VCu5 (Cmmm)

VCu5 was built from VNi5 (Cmmm) by replacing Ni by Cu.

r2SCAN: meta-GGA DFT (VASP), gave the structure
PBEsol: plane-wave DFT (VASP), relaxed for itself
PET-OMat-S: machine-learned potential, relaxed for itself
N12: plane-wave DFT (VASP), relaxed for itself

Computing times, on virtual CPUs of a shared AMD EPYC server
Method | k-points | One run
r2SCAN (VASP) | 10×10×10 | not given
r2SCAN (GPAW) | 10×10×10 | 31 min on 8 CPUs
PBEsol (VASP) | 10×10×10 | not given
N12 (VASP) | 10×10×10 | not given
PET-OMat-S | n/a | under 1 s on 1 CPU
PBEsol+DMFT (w2dynamics) | 10×10×10 | not given
One run is the wall time to compute the 6-atom cell from scratch, at fixed geometry with those k-points, plus any analysis of its bands, orbitals and charges, which differs between methods. DMFT's k-points and times are for primitive cells, which can have fewer atoms, and one run covers its bands and all the iterations of its loop.

r2SCAN tends to overstate a metal's moments. N12 is a nonseparable gradient functional of the Minnesota family, fitted to molecules and solids. The density of states is a broadened average over interpolated bands, and can be 20% or more from the value at the Fermi level itself. The spins were started parallel, and another order may lie lower.

The crystal is orthorhombic (Cmmm). Its primitive cell in extended XYZ format, in Å:
6
Lattice="0 1.8649 -5.3356 0 1.8649 5.3356 3.6707 0 0" pbc="T T T"
V 0 0 0
Cu 1.835 1.865 0
Cu 0 1.865 -1.799
Cu 0 1.865 1.799
Cu 1.835 1.865 -3.517
Cu 1.835 1.865 3.517

Property | r2SCAN | PBEsol | PET-OMat-S | N12
Formation energy (eV/atom) | 0.110 | 0.155 | 0.137 | 0.198
Spin moment per atom (μB) | 0.45 | 0.35 | n/a | 0.36
Volume per atom (Å³) | 12.17 | 11.88 | 12.32 | 12.12
Bulk modulus (GPa) | n/a | n/a | 134 | n/a
Density of states at E_F (states/eV per atom) | 0.52 | 0.72 | n/a | 0.73

It has no band gap in r2SCAN, and the states at the Fermi level are mainly V d and Cu d. Dynamical mean-field theory (PBEsol+DMFT in w2dynamics; U = 4.9 eV and J = 0.64 eV on V d) describes the paramagnet at 600 K. Such results depend on U and J. The paramagnet is a bad metal, in which d electrons of V scatter too strongly to form quasiparticles, so it has no mass enhancement. It has unscreened d moments of up to 2.7 μB.

At 0 K, PET-OMat-S finds no imaginary vibration in a supercell of 48 atoms. In r2SCAN it is unstable against its elements.